Relaxed structures: CdHg4S5

Biaxial strain was applied to CdHg4S5 in the (0001) plane. Positive strain is tensile. Indices refer to the conventional cell of the ordered crystal (R3m). On the cubic axes of the simpler crystal in which Hg and Cd aren't told apart, (0001) is of the type {111}. The atoms and the rest of the lattice relaxed, so that the only stress is the imposed one.

CdHg4S5 (R3m), -0.8% biaxial strain in the (0001) plane, relaxed in PBEsol:
{"group": "R3m", "cell": {"a": 4.117, "c": 51.127}, "sites": [["Cd", "3a", 0, 0, 0], ["Hg", "3a", 0, 0, 0.2004], ["Hg", "3a", 0, 0, 0.4], ["Hg", "3a", 0, 0, 0.6007], ["Hg", "3a", 0, 0, 0.8001], ["S", "3a", 0, 0, 0.0493], ["S", "3a", 0, 0, 0.25], ["S", "3a", 0, 0, 0.4495], ["S", "3a", 0, 0, 0.6503], ["S", "3a", 0, 0, 0.8497]]}

CdHg4S5 (R3m), -1.6% biaxial strain in the (0001) plane, relaxed in PBEsol:
{"group": "R3m", "cell": {"a": 4.083, "c": 51.521}, "sites": [["Cd", "3a", 0, 0, 0.9998], ["Hg", "3a", 0, 0, 0.1996], ["Hg", "3a", 0, 0, 0.399], ["Hg", "3a", 0, 0, 0.5997], ["Hg", "3a", 0, 0, 0.7993], ["S", "3a", 0, 0, 0.1506], ["S", "3a", 0, 0, 0.35], ["S", "3a", 0, 0, 0.5508], ["S", "3a", 0, 0, 0.7503], ["S", "3a", 0, 0, 0.9509]]}

CdHg4S5 (R3m), -2.4% biaxial strain in the (0001) plane, relaxed in PBEsol:
{"group": "R3m", "cell": {"a": 4.05, "c": 51.922}, "sites": [["Cd", "3a", 0, 0, 0.9995], ["Hg", "3a", 0, 0, 0.1992], ["Hg", "3a", 0, 0, 0.3987], ["Hg", "3a", 0, 0, 0.5994], ["Hg", "3a", 0, 0, 0.799], ["S", "3a", 0, 0, 0.1509], ["S", "3a", 0, 0, 0.3503], ["S", "3a", 0, 0, 0.5511], ["S", "3a", 0, 0, 0.7506], ["S", "3a", 0, 0, 0.9512]]}

CdHg4S5 (R3m), -2.4% biaxial strain in the (0001) plane, other dimensions held, relaxed in PBEsol:
{"group": "R3m", "cell": {"a": 4.05, "c": 50.741}, "sites": [["Cd", "3a", 0, 0, 0.9998], ["Hg", "3a", 0, 0, 0.1997], ["Hg", "3a", 0, 0, 0.3991], ["Hg", "3a", 0, 0, 0.5999], ["Hg", "3a", 0, 0, 0.7994], ["S", "3a", 0, 0, 0.1505], ["S", "3a", 0, 0, 0.3498], ["S", "3a", 0, 0, 0.5507], ["S", "3a", 0, 0, 0.7502], ["S", "3a", 0, 0, 0.9509]]}
